LaCuAuAg (R3m)

LaCuAuAg was built from LaPdAuAg (R3m) by replacing Pd by Cu.

How was it computed?
The geometry is from r2SCAN (500 eV cutoff) under symmetry constraints. Values from the hybrid HSE06 follow a separate relaxation.

Computing times, on virtual CPUs of a shared AMD EPYC server
Method | k-points | One run
r2SCAN | 10×10×10 | 67 s on 1 CPU
r2SCAN+SOC | 10×10×10 | 2.5 min on 1 CPU
HSE06 | 8×8×8 | 49 s on 6 CPUs
HSE03 | 8×8×8 | 48 s on 6 CPUs
One run is the wall time to compute the 4-atom cell from scratch, at fixed geometry with those k-points, plus any analysis of its bands, orbitals and charges, which differs between methods.

The plasma energy is the unscreened one, from the bands' slopes on the Fermi surface, which was sampled on a fine grid of its own, and not on the k-mesh. It is not the plasmon's energy, which is shifted by transitions between bands. Among metals that have been measured, Drude fits to optical data mostly come within 10% of such values for simple and noble metals. They are up to about 40% lower for transition metals and their compounds, and lower still for strongly correlated ones. The mean over directions is a root mean square. Spin-orbit coupling can matter with Au: in tests on metals with 5d elements, it lowered the plasma energy by 5% typically and 17% at most. The resistivity is only the part that phonons cause in a perfect, ordered crystal, by the Boltzmann equation with harmonic phonons and no thermal expansion. In tests, half of 74 compounds measured 1.1 to 2 times r2SCAN's value, or 1.2 to 2.1 times PBEsol's, in part from their defects. A quarter measured more, carbides often several times as much, and a few about a third less than was computed. Spin-orbit coupling is left out, and can matter with Au: in tests with Ta, W, Re, Ir and Pt, leaving it out put the resistivity 4 to 36% low. The mean over directions is the inverse of the mean conductivity, and is near a polycrystal's value. HSE06 tends to make a metal's bands too wide and its moments too large, so a GGA is often nearer to measurement.

Where are the atoms?
The crystal is trigonal (R3m). Its primitive cell in POSCAR format:
LaCuAuAg
1.0
2.2803 1.3166 4.8258
-2.2803 1.3166 4.8258
0 -2.6331 4.8258
Cu Ag La Au
1 1 1 1
Direct
0.7951 0.7951 0.7951
0.4791 0.4791 0.4791
0.0026 0.0026 0.0026
0.2175 0.2175 0.2175

What does the calculation predict?
Method | Formation energy (eV/atom) | Volume per atom (Å³) | Resistivity from phonons at 300 K (mean over directions), in μΩ cm | Drude plasma energy (mean over directions), in eV
r2SCAN | −0.384 | 21.73 | 30.8 | 4.32
HSE06 | −0.380 | 22.07 | n/a | n/a

It has no band gap in r2SCAN. It has none in HSE06 or HSE03 either.

What is known of its stability?
At 0 K, r2SCAN finds no imaginary vibration in a supercell of 256 atoms.